Relaxed structures: AgZnSbO4

In AgZnSbO4, every Zn atom was replaced by Mg, Ca, Cd or Hg. Each began in the structure of AgZnSbO4, and the atoms and the lattice relaxed within its symmetry.

AgZnSbO4 (I-4), relaxed in r2SCAN:
{"group": "I-4", "cell": {"a": 5.338, "c": 8.203}, "sites": [["Ag", "2a", 0, 0, 0], ["O", "8g", 0.1713, 0.2635, 0.621], ["Sb", "2d", 0, 0.5, 0.75], ["Zn", "2b", 0, 0, 0.5]]}

AgZnSbO4 (I-4), relaxed in HISS:
{"group": "I-4", "cell": {"a": 5.3, "c": 8.405}, "sites": [["Ag", "2a", 0, 0, 0], ["O", "8g", 0.1638, 0.2672, 0.6217], ["Sb", "2d", 0, 0.5, 0.75], ["Zn", "2b", 0, 0, 0.5]]}

AgMgSbO4 (I-4), relaxed in PBEsol:
{"group": "I-4", "cell": {"a": 5.248, "c": 8.541}, "sites": [["Ag", "2a", 0, 0, 0], ["Mg", "2b", 0, 0, 0.5], ["O", "8g", 0.1739, 0.2642, 0.6217], ["Sb", "2d", 0, 0.5, 0.75]]}

AgMgSbO4 (I-4), relaxed in HSE06:
{"group": "I-4", "cell": {"a": 5.314, "c": 8.566}, "sites": [["Ag", "2a", 0, 0, 0], ["Mg", "2b", 0, 0, 0.5], ["O", "8g", 0.1619, 0.2661, 0.6219], ["Sb", "2d", 0, 0.5, 0.75]]}

AgMgSbO4 (I-4), relaxed in HISS:
{"group": "I-4", "cell": {"a": 5.286, "c": 8.55}, "sites": [["Ag", "2a", 0, 0, 0], ["Mg", "2b", 0, 0, 0.5], ["O", "8g", 0.1606, 0.2675, 0.622], ["Sb", "2d", 0, 0.5, 0.75]]}

AgCaSbO4 (I-4), relaxed in HSE06 (doubtful: it relaxed to a cell whose proportions differ from the given one's by over 8%):
{"group": "I-4", "cell": {"a": 5.654, "c": 8.765}, "sites": [["Ag", "2a", 0, 0, 0], ["Ca", "2b", 0, 0, 0.5], ["O", "8g", 0.1766, 0.2966, 0.626], ["Sb", "2d", 0, 0.5, 0.75]]}

AgCaSbO4 (I-4), relaxed in HISS (doubtful: it relaxed to a cell whose proportions differ from the given one's by over 8%):
{"group": "I-4", "cell": {"a": 5.64, "c": 8.702}, "sites": [["Ag", "2a", 0, 0, 0], ["Ca", "2b", 0, 0, 0.5], ["O", "8g", 0.1756, 0.2987, 0.6258], ["Sb", "2d", 0, 0.5, 0.75]]}

AgCdSbO4 (I-4), relaxed in PBEsol (doubtful: two programs disagree under PBEsol):
{"group": "I-4", "cell": {"a": 5.821, "c": 7.247}, "sites": [["Ag", "2a", 0, 0, 0], ["Cd", "2b", 0, 0, 0.5], ["O", "8g", 0.1854, 0.2955, 0.6106], ["Sb", "2d", 0, 0.5, 0.75]]}

AgHgSbO4 (I-4), unstable to distortion according to a learned potential, relaxed in PBEsol:
{"group": "I-4", "cell": {"a": 6.078, "c": 6.245}, "sites": [["Ag", "2a", 0, 0, 0], ["Hg", "2b", 0, 0, 0.5], ["O", "8g", 0.1858, 0.3123, 0.5853], ["Sb", "2d", 0, 0.5, 0.75]]}

AgCdSbO4 (I-4), held on the lattice of AgZnSbO4, relaxed in r2SCAN:
{"group": "I-4", "cell": {"a": 5.338, "c": 8.204}, "sites": [["Ag", "2a", 0, 0, 0], ["Cd", "2b", 0, 0, 0.5], ["O", "8g", 0.2034, 0.275, 0.635], ["Sb", "2d", 0, 0.5, 0.75]]}

AgCdSbO4 (I-4), held on the lattice of AgZnSbO4, relaxed in PBEsol:
{"group": "I-4", "cell": {"a": 5.276, "c": 8.283}, "sites": [["Ag", "2a", 0, 0, 0], ["Cd", "2b", 0, 0, 0.5], ["O", "8g", 0.2091, 0.2725, 0.6353], ["Sb", "2d", 0, 0.5, 0.75]]}

AgCdSbO4 (I-4), held on the lattice of AgZnSbO4, relaxed in HSE06:
{"group": "I-4", "cell": {"a": 5.339, "c": 8.41}, "sites": [["Ag", "2a", 0, 0, 0], ["Cd", "2b", 0, 0, 0.5], ["O", "8g", 0.196, 0.279, 0.6324], ["Sb", "2d", 0, 0.5, 0.75]]}

AgCdSbO4 (I-4), held on the lattice of AgZnSbO4, relaxed in HISS:
{"group": "I-4", "cell": {"a": 5.3, "c": 8.406}, "sites": [["Ag", "2a", 0, 0, 0], ["Cd", "2b", 0, 0, 0.5], ["O", "8g", 0.1938, 0.2804, 0.6318], ["Sb", "2d", 0, 0.5, 0.75]]}
